Crystal record: Lu2In3Sn3 (Pmm2)

This crystal was modelled from Lu2In3Ga3 (Pmm2; itself made from LuIn3 by substitution) by replacing Ga by Sn.

PBE: plane-wave DFT (GPAW), gave the structure
PET-OMAD-S: machine-learned potential, relaxed for itself

Computing times, on virtual CPUs of a shared server
Method | k-points | One run
PBE (GPAW) | 9×6×6 | 4.4 min on 8 CPUs
LAK (VASP) | 9×6×6 | not given
PET-OMAD-S | n/a | under 1 s on 1 CPU
One run is the wall time to compute the 8-atom cell from scratch, at fixed geometry with those k-points, plus any analysis of its bands, orbitals and charges, which differs between methods.

The density of states is a broadened average over interpolated bands, and can be 20% or more from the value at the Fermi level itself.

The crystal is orthorhombic (Pmm2). Its primitive cell in extended XYZ format, in Å:
8
Lattice="4.5859 0 0 0 6.6002 0 0 0 6.6324" pbc="T T T"
Sn 2.293 4.962 1.671
Sn 0 3.3 6.534
Sn 2.293 1.638 1.671
In 2.293 4.954 4.97
In 2.293 1.646 4.97
In 0 0 3.409
Lu 0 0 0.093
Lu 0 3.3 3.211

Property | Method and value
Formation energy (eV/atom) | PBE gives −0.326, PET-OMAD-S gives −0.413
Volume per atom (Å³) | PBE gives 25.09, PET-OMAD-S gives 24.03
Bulk modulus (GPa) | PET-OMAD-S gives 62
Density of states at E_F (states/eV per atom) | PBE gives 0.51

It has no band gap in PBE.

At 0 K, PET-OMAD-S finds no imaginary vibration in a supercell of 64 atoms.